Tetragonal HfZr2NbSe8 from first principles

HfZr2NbSe8 was built from HfZr2TiO8 (I4/mmm; itself made from ZrO2 by substitution) by replacing Ti by Nb, then replacing O by Se.

r2SCAN: meta-GGA DFT (VASP), gave the structure
PBEsol: plane-wave DFT (VASP), relaxed for itself
MACE-MPA-0: machine-learned potential, relaxed for itself
mBEEF: meta-GGA DFT (VASP), at the r2SCAN geometry

Computing times, on virtual CPUs of a shared Intel Xeon server
Method | k-points | One run
r2SCAN (VASP) | 7×7×7 | not given
r2SCAN (GPAW) | 7×7×7 | 13 min on 8 CPUs
PBEsol (VASP) | 7×7×7 | not given
mBEEF (VASP) | 7×7×7 | not given
MACE-MPA-0 | n/a | under 1 s on 1 CPU
One run is the wall time to compute the 12-atom cell from scratch, at fixed geometry with those k-points, plus any analysis of its bands, orbitals and charges, which differs between methods.

A machine-learned potential finds that this structure, once disturbed, distorts and gains at least 246 meV per atom. mBEEF is a meta-GGA that was fitted to molecules, solids and adsorption together. The density of states is a broadened average over interpolated bands, and can be 20% or more from the value at the Fermi level itself.

{"space_group": "I4/mmm (No. 139)", "abc_angstrom": [6.516, 6.516, 13.026], "angles": [90, 90, 90], "sites": [["Se", "16m", 0.2522, 0.2522, 0.1227], ["Nb", "2b", 0, 0, 0.5], ["Zr", "4d", 0, 0.5, 0.25], ["Hf", "2a", 0, 0, 0]]}

Property | Method and value
Formation energy (eV/atom) | r2SCAN gives −0.975, PBEsol gives −0.843, MACE-MPA-0 gives −0.876
Volume per atom (Å³) | r2SCAN gives 23.05, PBEsol gives 22.32, MACE-MPA-0 gives 23.24
Density of states within 0.4 eV of E_F (states/eV per atom) | r2SCAN gives 0.62, PBEsol gives 0.76, mBEEF gives 0.57

It has no band gap in r2SCAN, and the states at the Fermi level are mainly Nb d. The hybrid HSE06 in the program VASP has no result, as it failed a test of convergence.

At 0 K, MACE-MPA-0 finds it unstable, with imaginary vibration at the zone centre (down to 44i cm⁻¹).